Relaxed structures: In6Se5S

In In6Se5S, every In atom was replaced by Al or Ga. Each began in the structure of In6Se5S, and the atoms and the lattice relaxed within its symmetry.

Ga6Se5S (Cm), relaxed in PBE+D3(BJ) (GPAW):
{"group": "Cm", "cell": {"a": 15.983, "b": 3.756, "c": 11.742, "beta": 124.69}, "sites": [["Ga", "2a", 0.0221, 0.5, 0.3669], ["Ga", "2a", 0.1589, 0.5, 0.3304], ["Ga", "2a", 0.1915, 0, 0.7028], ["Ga", "2a", 0.329, 0, 0.6686], ["Ga", "2a", 0.3573, 0.5, 0.0365], ["Ga", "2a", 0.4968, 0.5, 0.0058], ["S", "2a", 0.1648, 0, 0.2094], ["Se", "2a", 0.0081, 0.5, 0.8771], ["Se", "2a", 0.0689, 0.5, 0.6074], ["Se", "2a", 0.2348, 0, 0.9413], ["Se", "2a", 0.3379, 0.5, 0.5374], ["Se", "2a", 0.3994, 0.5, 0.2743]]}
